Relaxed structures: Sc3Pd2Ni

A uniaxial stress strained Sc3Pd2Ni along [110]. Positive strain is tensile. The atoms and the rest of the lattice relaxed, so that the only stress is the imposed one.

Sc3Pd2Ni (P4/mmm), relaxed in OFR2 (VASP):
{"group": "P4/mmm", "cell": {"a": 3.207, "c": 9.837}, "sites": [["Ni", "1d", 0.5, 0.5, 0.5], ["Pd", "2h", 0.5, 0.5, 0.1701], ["Sc", "1a", 0, 0, 0], ["Sc", "2g", 0, 0, 0.344]]}

Sc3Pd2Ni (P4/mmm), relaxed in optB88-vdW (CP2K):
{"group": "P4/mmm", "cell": {"a": 3.23, "c": 9.877}, "sites": [["Ni", "1d", 0.5, 0.5, 0.5], ["Pd", "2h", 0.5, 0.5, 0.1703], ["Sc", "1a", 0, 0, 0], ["Sc", "2g", 0, 0, 0.3448]]}

Sc3Pd2Ni (P4/mmm), -1% uniaxial strain along [110], relaxed in r2SCAN (our DFT code):
{"group": "Cmmm", "cell": {"a": 4.51, "b": 4.568, "c": 9.933}, "sites": [["Ni", "2c", 0, 0.5, 0.5], ["Pd", "4l", 0, 0.5, 0.1703], ["Sc", "2a", 0, 0, 0], ["Sc", "4k", 0, 0, 0.3447]]}

Sc3Pd2Ni (P4/mmm), -1% uniaxial strain along [110], relaxed in PBEsol (our DFT code):
{"group": "Cmmm", "cell": {"a": 4.475, "b": 4.53, "c": 9.848}, "sites": [["Ni", "2c", 0, 0.5, 0.5], ["Pd", "4l", 0, 0.5, 0.1702], ["Sc", "2a", 0, 0, 0], ["Sc", "4k", 0, 0, 0.3446]]}

Sc3Pd2Ni (P4/mmm), -1% uniaxial strain along [110], relaxed in LDA (VASP):
{"group": "Cmmm", "cell": {"a": 4.422, "b": 4.479, "c": 9.763}, "sites": [["Ni", "2c", 0, 0.5, 0.5], ["Pd", "4l", 0, 0.5, 0.1704], ["Sc", "2a", 0, 0, 0], ["Sc", "4k", 0, 0, 0.3453]]}

Sc3Pd2Ni (P4/mmm), -1% uniaxial strain along [110], relaxed in r2SCAN+SOC (our DFT code):
{"group": "Cmmm", "cell": {"a": 4.509, "b": 4.568, "c": 9.927}, "sites": [["Ni", "2c", 0, 0.5, 0.5], ["Pd", "4l", 0, 0.5, 0.1703], ["Sc", "2a", 0, 0, 0], ["Sc", "4k", 0, 0, 0.3451]]}

Sc3Pd2Ni (P4/mmm), -1% uniaxial strain along [110], relaxed in OFR2 (VASP):
{"group": "Cmmm", "cell": {"a": 4.49, "b": 4.546, "c": 9.88}, "sites": [["Ni", "2c", 0, 0.5, 0.5], ["Pd", "4l", 0, 0.5, 0.1702], ["Sc", "2a", 0, 0, 0], ["Sc", "4k", 0, 0, 0.3445]]}

Sc3Pd2Ni (P4/mmm), -1% uniaxial strain along [110], relaxed in HSE06 (our DFT code):
{"group": "Cmmm", "cell": {"a": 4.525, "b": 4.587, "c": 9.913}, "sites": [["Ni", "2c", 0, 0.5, 0.5], ["Pd", "4l", 0, 0.5, 0.1699], ["Sc", "2a", 0, 0, 0], ["Sc", "4k", 0, 0, 0.3461]]}

Sc3Pd2Ni (P4/mmm), -1% uniaxial strain along [110], relaxed in optB88-vdW (CP2K):
{"group": "Cmmm", "cell": {"a": 4.523, "b": 4.581, "c": 9.914}, "sites": [["Ni", "2c", 0, 0.5, 0.5], ["Pd", "4l", 0, 0.5, 0.1704], ["Sc", "2a", 0, 0, 0], ["Sc", "4k", 0, 0, 0.3451]]}

Sc3Pd2Ni (P4/mmm), -2% uniaxial strain along [110], relaxed in r2SCAN (our DFT code):
{"group": "Cmmm", "cell": {"a": 4.464, "b": 4.582, "c": 9.969}, "sites": [["Ni", "2c", 0, 0.5, 0.5], ["Pd", "4l", 0, 0.5, 0.1704], ["Sc", "2a", 0, 0, 0], ["Sc", "4k", 0, 0, 0.3451]]}

Sc3Pd2Ni (P4/mmm), -2% uniaxial strain along [110], relaxed in PBEsol (our DFT code):
{"group": "Cmmm", "cell": {"a": 4.43, "b": 4.543, "c": 9.888}, "sites": [["Ni", "2c", 0, 0.5, 0.5], ["Pd", "4l", 0, 0.5, 0.1703], ["Sc", "2a", 0, 0, 0], ["Sc", "4k", 0, 0, 0.345]]}

Sc3Pd2Ni (P4/mmm), -2% uniaxial strain along [110], relaxed in LDA (VASP):
{"group": "Cmmm", "cell": {"a": 4.377, "b": 4.492, "c": 9.8}, "sites": [["Ni", "2c", 0, 0.5, 0.5], ["Pd", "4l", 0, 0.5, 0.1706], ["Sc", "2a", 0, 0, 0], ["Sc", "4k", 0, 0, 0.3456]]}

Sc3Pd2Ni (P4/mmm), -2% uniaxial strain along [110], relaxed in r2SCAN+SOC (our DFT code):
{"group": "Cmmm", "cell": {"a": 4.464, "b": 4.583, "c": 9.963}, "sites": [["Ni", "2c", 0, 0.5, 0.5], ["Pd", "4l", 0, 0.5, 0.1704], ["Sc", "2a", 0, 0, 0], ["Sc", "4k", 0, 0, 0.3454]]}

Sc3Pd2Ni (P4/mmm), -2% uniaxial strain along [110], relaxed in OFR2 (VASP):
{"group": "Cmmm", "cell": {"a": 4.444, "b": 4.56, "c": 9.918}, "sites": [["Ni", "2c", 0, 0.5, 0.5], ["Pd", "4l", 0, 0.5, 0.1703], ["Sc", "2a", 0, 0, 0], ["Sc", "4k", 0, 0, 0.3448]]}

Sc3Pd2Ni (P4/mmm), -2% uniaxial strain along [110], relaxed in HSE06 (our DFT code):
{"group": "Cmmm", "cell": {"a": 4.479, "b": 4.605, "c": 9.938}, "sites": [["Ni", "2c", 0, 0.5, 0.5], ["Pd", "4l", 0, 0.5, 0.17], ["Sc", "2a", 0, 0, 0], ["Sc", "4k", 0, 0, 0.3463]]}

Sc3Pd2Ni (P4/mmm), -2% uniaxial strain along [110], relaxed in optB88-vdW (CP2K):
{"group": "Cmmm", "cell": {"a": 4.477, "b": 4.594, "c": 9.954}, "sites": [["Ni", "2c", 0, 0.5, 0.5], ["Pd", "4l", 0, 0.5, 0.1705], ["Sc", "2a", 0, 0, 0], ["Sc", "4k", 0, 0, 0.3455]]}

Sc3Pd2Ni (P4/mmm), -3% uniaxial strain along [110], relaxed in r2SCAN (our DFT code):
{"group": "Cmmm", "cell": {"a": 4.419, "b": 4.599, "c": 10.003}, "sites": [["Ni", "2c", 0, 0.5, 0.5], ["Pd", "4l", 0, 0.5, 0.1705], ["Sc", "2a", 0, 0, 0], ["Sc", "4k", 0, 0, 0.3454]]}

Sc3Pd2Ni (P4/mmm), -3% uniaxial strain along [110], relaxed in PBEsol (our DFT code):
{"group": "Cmmm", "cell": {"a": 4.384, "b": 4.556, "c": 9.927}, "sites": [["Ni", "2c", 0, 0.5, 0.5], ["Pd", "4l", 0, 0.5, 0.1704], ["Sc", "2a", 0, 0, 0], ["Sc", "4k", 0, 0, 0.3453]]}

Sc3Pd2Ni (P4/mmm), -3% uniaxial strain along [110], relaxed in LDA (VASP):
{"group": "Cmmm", "cell": {"a": 4.333, "b": 4.505, "c": 9.84}, "sites": [["Ni", "2c", 0, 0.5, 0.5], ["Pd", "4l", 0, 0.5, 0.1708], ["Sc", "2a", 0, 0, 0], ["Sc", "4k", 0, 0, 0.3459]]}

Sc3Pd2Ni (P4/mmm), -3% uniaxial strain along [110], relaxed in r2SCAN+SOC (our DFT code):
{"group": "Cmmm", "cell": {"a": 4.418, "b": 4.598, "c": 10.0}, "sites": [["Ni", "2c", 0, 0.5, 0.5], ["Pd", "4l", 0, 0.5, 0.1705], ["Sc", "2a", 0, 0, 0], ["Sc", "4k", 0, 0, 0.3457]]}

Sc3Pd2Ni (P4/mmm), -3% uniaxial strain along [110], relaxed in OFR2 (VASP):
{"group": "Cmmm", "cell": {"a": 4.399, "b": 4.574, "c": 9.956}, "sites": [["Ni", "2c", 0, 0.5, 0.5], ["Pd", "4l", 0, 0.5, 0.1704], ["Sc", "2a", 0, 0, 0], ["Sc", "4k", 0, 0, 0.3451]]}

Sc3Pd2Ni (P4/mmm), -3% uniaxial strain along [110], relaxed in HSE06 (our DFT code):
{"group": "Cmmm", "cell": {"a": 4.434, "b": 4.626, "c": 9.961}, "sites": [["Ni", "2c", 0, 0.5, 0.5], ["Pd", "4l", 0, 0.5, 0.17], ["Sc", "2a", 0, 0, 0], ["Sc", "4k", 0, 0, 0.3465]]}

Sc3Pd2Ni (P4/mmm), -3% uniaxial strain along [110], relaxed in optB88-vdW (CP2K):
{"group": "Cmmm", "cell": {"a": 4.432, "b": 4.608, "c": 9.996}, "sites": [["Ni", "2c", 0, 0.5, 0.5], ["Pd", "4l", 0, 0.5, 0.1706], ["Sc", "2a", 0, 0, 0], ["Sc", "4k", 0, 0, 0.3458]]}

Sc3Pd2Ni (P4/mmm), -3% uniaxial strain along [110], other dimensions held, relaxed in r2SCAN (our DFT code):
{"group": "Cmmm", "cell": {"a": 4.419, "b": 4.555, "c": 9.895}, "sites": [["Ni", "2c", 0, 0.5, 0.5], ["Pd", "4l", 0, 0.5, 0.1706], ["Sc", "2a", 0, 0, 0], ["Sc", "4k", 0, 0, 0.3453]]}

Sc3Pd2Ni (P4/mmm), -3% uniaxial strain along [110], other dimensions held, relaxed in PBEsol (our DFT code):
{"group": "Cmmm", "cell": {"a": 4.384, "b": 4.52, "c": 9.806}, "sites": [["Ni", "2c", 0, 0.5, 0.5], ["Pd", "4l", 0, 0.5, 0.1705], ["Sc", "2a", 0, 0, 0], ["Sc", "4k", 0, 0, 0.3452]]}

Sc3Pd2Ni (P4/mmm), -3% uniaxial strain along [110], other dimensions held, relaxed in LDA (VASP):
{"group": "Cmmm", "cell": {"a": 4.333, "b": 4.467, "c": 9.725}, "sites": [["Ni", "2c", 0, 0.5, 0.5], ["Pd", "4l", 0, 0.5, 0.1709], ["Sc", "2a", 0, 0, 0], ["Sc", "4k", 0, 0, 0.3459]]}

Sc3Pd2Ni (P4/mmm), -3% uniaxial strain along [110], other dimensions held, relaxed in r2SCAN+SOC (our DFT code):
{"group": "Cmmm", "cell": {"a": 4.418, "b": 4.555, "c": 9.892}, "sites": [["Ni", "2c", 0, 0.5, 0.5], ["Pd", "4l", 0, 0.5, 0.1707], ["Sc", "2a", 0, 0, 0], ["Sc", "4k", 0, 0, 0.3456]]}

Sc3Pd2Ni (P4/mmm), -3% uniaxial strain along [110], other dimensions held, relaxed in OFR2 (VASP):
{"group": "Cmmm", "cell": {"a": 4.399, "b": 4.535, "c": 9.838}, "sites": [["Ni", "2c", 0, 0.5, 0.5], ["Pd", "4l", 0, 0.5, 0.1705], ["Sc", "2a", 0, 0, 0], ["Sc", "4k", 0, 0, 0.345]]}

Sc3Pd2Ni (P4/mmm), -3% uniaxial strain along [110], other dimensions held, relaxed in HSE06 (our DFT code):
{"group": "Cmmm", "cell": {"a": 4.434, "b": 4.571, "c": 9.885}, "sites": [["Ni", "2c", 0, 0.5, 0.5], ["Pd", "4l", 0, 0.5, 0.1703], ["Sc", "2a", 0, 0, 0], ["Sc", "4k", 0, 0, 0.3465]]}

Sc3Pd2Ni (P4/mmm), -3% uniaxial strain along [110], other dimensions held, relaxed in optB88-vdW (CP2K):
{"group": "Cmmm", "cell": {"a": 4.432, "b": 4.569, "c": 9.876}, "sites": [["Ni", "2c", 0, 0.5, 0.5], ["Pd", "4l", 0, 0.5, 0.1708], ["Sc", "2a", 0, 0, 0], ["Sc", "4k", 0, 0, 0.3457]]}
